Computed properties of Ca4NBiTe (Cmcm)

This crystal was built from Ca4NAsTe (Cmcm) by replacing As by Bi.

The geometry is from r2SCAN (our DFT code, 500 eV cutoff) under symmetry constraints. Single-point runs followed with the hybrid HSE06 (VASP).

Computing times, on virtual CPUs of a shared AMD EPYC server
Method | k-points | One run
r2SCAN (our DFT code) | 5×5×4 | 2.3 min on 1 CPU
r2SCAN+rVV10 (our DFT code) | 5×5×4 | 72 s on 1 CPU
DD-r2SCANH (our DFT code) | 3×3×2 | 88 s on 2 CPUs
HSE06 (VASP) | 3×3×2 | not given
One run is the wall time to compute the 14-atom cell from scratch, at fixed geometry with those k-points, plus any analysis of its bands, orbitals and charges, which differs between methods. One run of DD-r2SCANH (our DFT code) leaves out the run for its permittivity.

Spin-orbit coupling is left out of the properties listed below, though the crystal holds Bi and Te. For the thermal conductivity, force constants were fitted to randomly displaced supercells, with k-meshes of their own, for the phonons' Boltzmann equation with three-phonon, four-phonon and isotope scattering. The crystal is perfect, ordered and at its 0 K volume, and conduction and scattering by electrons are left out. With r2SCAN or PBEsol, half of about 90 measured crystals came within a fifth and nine in ten within a factor of 2, not counting the softest and most anharmonic, for which no value is given. Heat that tunnels between modes is added, by Wigner's formula. A random alloy can conduct several times less than an ordered one, and tens of times less if its masses differ widely. A learned potential lacks long-range dipole forces, and is typically 10 to 25% from DFT.

The crystal is orthorhombic (Cmcm). Its primitive cell in fractional coordinates:
a, b, c = 8.721, 8.721, 6.805 Å; α, β, γ = 90°, 90°, 134.11°
N 0.7485 0.2515 0.75
N 0.2515 0.7485 0.25
Ca 0.9053 0.0947 0.75
Ca 0.0947 0.9053 0.25
Ca 0.5977 0.4023 0.75
Ca 0.4023 0.5977 0.25
Ca 0 0.5 0.5
Ca 0 0.5 0
Ca 0.5 0 0.5
Ca 0.5 0 0
Bi 0.1064 0.8936 0.75
Bi 0.8936 0.1064 0.25
Te 0.3931 0.6069 0.75
Te 0.6069 0.3931 0.25

Method | Band gap (eV) | Formation energy (eV/atom) | Volume per atom (Å³) | Mean lattice thermal conductivity at 300 K (W/(m K))
r2SCAN | 1.01 | −1.394 | 26.54 | 3.23
HSE06 | 1.34 | n/a | n/a | n/a

In r2SCAN the gap is indirect; the valence edge is mainly Bi p and N p. Local-orbital LDA in the program CP2K disagrees on the band gap, giving 0.43 eV. PBEsol in our DFT code disagrees on the band gap, giving 0.56 eV.

At 0 K, r2SCAN finds no imaginary vibration at the zone centre.